BaSrMg2Zn4Ge4 (C2/m)

BaSrMg2Zn4Ge4 was built from SrMgZn2Ge2 (P-3m1) by replacing 50% of the Sr by Ba in an ordered pattern.

How was it computed?
r2SCAN: meta-GGA DFT, gave the structure
PBEsol: plane-wave DFT, relaxed for itself
PET-OMat-S: machine-learned potential, relaxed for itself

Computing times, on virtual CPUs of a shared Intel Xeon server
Method | k-points | One run
r2SCAN | 10×10×10 | 3.9 min on 12 CPUs
PBEsol | 10×10×10 | 3.2 min on 8 CPUs
r2SCAN+D3(BJ)-ATM | 10×10×10 | 5.8 min on 4 CPUs
PET-OMat-S | n/a | under 1 s on 1 CPU
One run is the wall time to compute the 12-atom cell from scratch, at fixed geometry with those k-points, plus any analysis of its bands, orbitals and charges, which differs between methods.

The density of states is a broadened average over interpolated bands, and can be 20% or more from the value at the Fermi level itself. The k-mesh alone changes the proportions of a cell here by 0.9%, so axial ratios and single lattice constants are uncertain by about that much.

What does the calculation predict?
Property | Method and value
Formation energy (eV/atom) | r2SCAN gives −0.382, PBEsol gives −0.355, PET-OMat-S gives −0.329
Volume per atom (Å³) | r2SCAN gives 21.42, PBEsol gives 20.77, PET-OMat-S gives 21.86
Bulk modulus (GPa) | PET-OMat-S gives 46
Density of states within 0.4 eV of E_F (states/eV per atom) | r2SCAN gives 0.15, PBEsol gives 0.23

It has no band gap in r2SCAN.

What is known of its stability?
At 0 K, r2SCAN finds no imaginary vibration at the zone centre. Its r2SCAN energy of mixing from SrMgZn2Ge2 and BaMgZn2Ge2 in the P-3m1 structure is +4 meV/atom.

Where are the atoms?
The crystal is monoclinic (C2/m). Its primitive cell in extended XYZ format, in Å:
12
Lattice="2.1574 3.7367 0 6.4332 -3.7142 -0.0173 -4.2818 -0.019 -8.0094" pbc="T T T"
Mg 4.298 0.01 -4.024
Mg 0.011 -0.006 -4.003
Zn 0.018 2.481 -5.404
Zn 2.163 -1.249 -5.464
Zn 4.291 -2.477 -2.623
Zn 2.146 1.252 -2.563
Ge 6.411 -1.21 -2.204
Ge 2.16 -1.247 -2.209
Ge -2.102 1.214 -5.823
Ge 2.149 1.251 -5.818
Ba 0 0 0
Sr 4.295 0.011 -0.009